Computed properties of Cd5Be3Se4Te4 (R3m)

This crystal was derived from Cd5Zn3Se4Te4 (R3m; itself made from CdTe by substitution) by replacing Zn by Be.

How was it computed?
We optimised the atoms and lattice with plane-wave PBEsol, keeping the symmetry. We then ran the hybrid HSE06 on the result. For comparison we relaxed it with the machine-learned potential MACE-MPA-0.

Computing times, on virtual CPUs of a shared AMD EPYC server
Method | k-points | One run
PBEsol | 8×8×8 | 3.7 min on 2 CPUs
r2SCAN | 8×8×8 | 83 s on 4 CPUs
HSEsol | 4×4×4 | 64 s on 8 CPUs
HSE06 | 4×4×4 | 71 s on 8 CPUs
MACE-MPA-0 | n/a | under 1 s on 1 CPU
One run is the wall time to compute the 16-atom cell from scratch, at fixed geometry with those k-points, plus any analysis of its bands, orbitals and charges, which differs between methods.

A machine-learned potential finds that this structure, once disturbed, distorts and gains at least 23 meV per atom. Spin-orbit coupling is left out of the properties listed below, though the crystal holds Te.

Where are the atoms?
The crystal is trigonal (R3m). Its primitive cell in POSCAR format:
Cd5Be3Se4Te4
1.0
-4.1837 0 0
2.0918 -3.6232 0
2.0918 1.2077 28.0419
Be Se Cd Te
3 4 5 4
Direct
0.7509 0.3754 0.1263
0.4924 0.7462 0.2386
0.7513 0.8756 0.6269
0.0707 0.0353 0.106
0.071 0.5355 0.6066
0.8032 0.9016 0.7049
0.3178 0.6589 0.9767
0.0083 0.0041 0.0124
0.2466 0.1233 0.3699
0.0091 0.5046 0.5137
0.4934 0.2467 0.7401
0.2563 0.6281 0.8844
0.8083 0.4042 0.2125
0.5496 0.7748 0.3244
0.3119 0.1559 0.4678
0.5591 0.2796 0.8387

What is known of its stability?
At 0 K, MACE-MPA-0 finds no imaginary vibration in a supercell of 64 atoms.

What does the calculation predict?
Method | Band gap (eV) | Formation energy (eV/atom) | Volume per atom (Å³) | Bulk modulus (GPa)
PBEsol | 0.20 | −0.380 | 26.57 | n/a
HSE06 | 1.06 | n/a | n/a | n/a
MACE-MPA-0 | n/a | −0.423 | 28.05 | 46

The PBEsol gap is so narrow that the bands may be crossed or inverted.